Relaxed structures: ScInN2

One point defect at a time was put into ScInN2: N vacancy (next to 4 In and 2 Sc); N vacancy (next to 2 In and 4 Sc); Sc vacancy. The perfect cell has 32 atoms. Its lattice was held, and the atoms relaxed.

A neutral N vacancy (next to 4 In and 2 Sc) in ScInN2 (P4/mmm), 32-atom cell, relaxed in PBE:
{"group": "I4/mmm", "cell": {"a": 9.198, "c": 9.311}, "sites": [["In", "8i", 0, 0.2537, 0], ["In", "8j", 0, 0.2458, 0.5], ["N", "2a", 0, 0, 0], ["N", "4c", 0, 0.5, 0], ["N", "8h", 0.2492, 0.2492, 0], ["N", "16n", 0, 0.2478, 0.2511], ["Sc", "4d", 0, 0.5, 0.25], ["Sc", "4e", 0, 0, 0.2337], ["Sc", "8f", 0.25, 0.25, 0.25]]}

A neutral N vacancy (next to 2 In and 4 Sc) in ScInN2 (P4/mmm), 32-atom cell, relaxed in PBE:
{"group": "I4/mmm", "cell": {"a": 9.198, "c": 9.311}, "sites": [["In", "4d", 0, 0.5, 0.25], ["In", "4e", 0, 0, 0.23], ["In", "8f", 0.25, 0.25, 0.25], ["N", "2b", 0, 0, 0.5], ["N", "4c", 0, 0.5, 0], ["N", "8h", 0.2499, 0.2499, 0.5], ["N", "16n", 0, 0.2502, 0.2465], ["Sc", "8i", 0, 0.2668, 0], ["Sc", "8j", 0, 0.2418, 0.5]]}

A neutral Sc vacancy in ScInN2 (P4/mmm), 32-atom cell, spin-polarized, relaxed in PBE:
{"group": "I4/mmm", "cell": {"a": 9.198, "c": 9.311}, "sites": [["In", "16n", 0, 0.2465, 0.246], ["N", "4d", 0, 0.5, 0.25], ["N", "4e", 0, 0, 0.2679], ["N", "8f", 0.25, 0.25, 0.25], ["N", "8i", 0, 0.2662, 0], ["N", "8j", 0, 0.2502, 0.5], ["Sc", "2b", 0, 0, 0.5], ["Sc", "4c", 0, 0.5, 0], ["Sc", "8h", 0.2448, 0.2448, 0]]}
